Crystal record: MgZnSnO4 (Pmma)

This crystal was derived from CdZnSnO4 (Pmc21; itself made from Cd2SnO4 by substitution) by replacing Cd by Mg.

Method
PBE: plane-wave DFT (VASP), gave the structure
MACE-MPA-0: machine-learned potential, relaxed for itself

Computing times, on virtual CPUs of a shared server
Method | k-points | One run
PBE (VASP) | 8×3×4 | 4.8 min on 1 CPU
MACE-MPA-0 | n/a | under 1 s on 1 CPU
One run is the wall time to compute the 14-atom cell from scratch, at fixed geometry with those k-points, plus any analysis of its bands, orbitals and charges, which differs between methods.

In PBE, the valence edge lies off the points of symmetry and was only roughly located, which at times puts the hole mass 10% or more off.

Properties
Property | Method and value
Band gap (eV) | PBE gives 1.25
Formation energy (eV/atom) | PBE gives −1.888, MACE-MPA-0 gives −2.031
Volume per atom (Å³) | PBE gives 12.04, MACE-MPA-0 gives 12.03
Bulk modulus (GPa) | MACE-MPA-0 gives 135
Harmonic-mean electron mass (m_e) | PBE gives 0.244
Harmonic-mean hole mass (m_e) | PBE gives 2.83

In PBE the gap is indirect; the valence edge is mainly O p.

Stability
At 0 K, MACE-MPA-0 finds no imaginary vibration in a supercell of 28 atoms.

Structure
{"space_group": "Pmma (No. 51)", "abc_angstrom": [6.044, 3.191, 8.737], "angles": [90, 90, 90], "sites": [["O", "2e", 0.25, 0, 0.0045], ["O", "2e", 0.25, 0, 0.4753], ["O", "4j", 0.0177, 0.5, 0.2591], ["Zn", "2f", 0.75, 0.5, 0.1204], ["Mg", "2d", 0, 0.5, 0.5], ["Sn", "2e", 0.25, 0, 0.233]]}

Mg has 6 O at 2.11 to 2.21 Å; Zn has 4 O at 1.93 to 2.02 Å; Sn has 6 O at 2.00 to 2.14 Å.